Relaxed structures: Ta2Mn

One point defect at a time was put into Ta2Mn: Mn vacancy; Ta vacancy. The perfect cell has 27 atoms. Its lattice was held, and the atoms relaxed.

Ta2Mn (I4/mmm), relaxed in r2SCAN+SOC:
{"group": "I4/mmm", "cell": {"a": 3.087, "c": 9.741}, "sites": [["Mn", "2a", 0, 0, 0], ["Ta", "4e", 0, 0, 0.3453]]}

A neutral Mn vacancy in Ta2Mn (I4/mmm), 27-atom cell, relaxed in r2SCAN:
{"group": "I4/mmm", "cell": {"a": 9.269, "c": 9.739}, "sites": [["Mn", "8h", 0.1675, 0.1675, 0.5], ["Mn", "8i", 0, 0.3363, 0], ["Ta", "4e", 0, 0, 0.3489], ["Ta", "16m", 0.164, 0.164, 0.152], ["Ta", "16n", 0, 0.3321, 0.3442]]}

A neutral Mn vacancy in Ta2Mn (I4/mmm), 27-atom cell, relaxed in PBEsol:
{"group": "I4/mmm", "cell": {"a": 9.217, "c": 9.653}, "sites": [["Mn", "8h", 0.1674, 0.1674, 0.5], ["Mn", "8i", 0, 0.3368, 0], ["Ta", "4e", 0, 0, 0.3484], ["Ta", "16m", 0.1641, 0.1641, 0.1523], ["Ta", "16n", 0, 0.3321, 0.3436]]}

A neutral Mn vacancy in Ta2Mn (I4/mmm), 27-atom cell, relaxed in r2SCAN+SOC:
{"group": "I4/mmm", "cell": {"a": 9.261, "c": 9.741}, "sites": [["Mn", "8h", 0.1675, 0.1675, 0.5], ["Mn", "8i", 0, 0.3362, 0], ["Ta", "4e", 0, 0, 0.3491], ["Ta", "16m", 0.164, 0.164, 0.1518], ["Ta", "16n", 0, 0.3322, 0.3443]]}

A neutral Ta vacancy in Ta2Mn (I4/mmm), 27-atom cell, relaxed in r2SCAN:
{"group": "I4mm", "cell": {"a": 9.269, "c": 9.739}, "sites": [["Mn", "2a", 0, 0, 0.3273], ["Mn", "8c", 0.1718, 0.1718, 0.8367], ["Mn", "8d", 0, 0.3327, 0.3329], ["Ta", "2a", 0, 0, 0.9749], ["Ta", "8c", 0.1616, 0.1616, 0.4892], ["Ta", "8c", 0.1676, 0.1676, 0.1769], ["Ta", "8d", 0, 0.331, 0.6813], ["Ta", "8d", 0, 0.333, 0.988]]}

A neutral Ta vacancy in Ta2Mn (I4/mmm), 27-atom cell, relaxed in PBEsol:
{"group": "I4mm", "cell": {"a": 9.217, "c": 9.653}, "sites": [["Mn", "2a", 0, 0, 0.3268], ["Mn", "8c", 0.172, 0.172, 0.8366], ["Mn", "8d", 0, 0.3328, 0.3332], ["Ta", "2a", 0, 0, 0.9744], ["Ta", "8c", 0.1617, 0.1617, 0.4901], ["Ta", "8c", 0.1673, 0.1673, 0.1762], ["Ta", "8d", 0, 0.3309, 0.6805], ["Ta", "8d", 0, 0.333, 0.9887]]}

A neutral Ta vacancy in Ta2Mn (I4/mmm), 27-atom cell, relaxed in r2SCAN+SOC:
{"group": "I4mm", "cell": {"a": 9.261, "c": 9.741}, "sites": [["Mn", "2a", 0, 0, 0.3274], ["Mn", "8c", 0.1716, 0.1716, 0.8366], ["Mn", "8d", 0, 0.3327, 0.3329], ["Ta", "2a", 0, 0, 0.975], ["Ta", "8c", 0.1617, 0.1617, 0.4891], ["Ta", "8c", 0.1676, 0.1676, 0.1769], ["Ta", "8d", 0, 0.3312, 0.6815], ["Ta", "8d", 0, 0.3331, 0.9879]]}
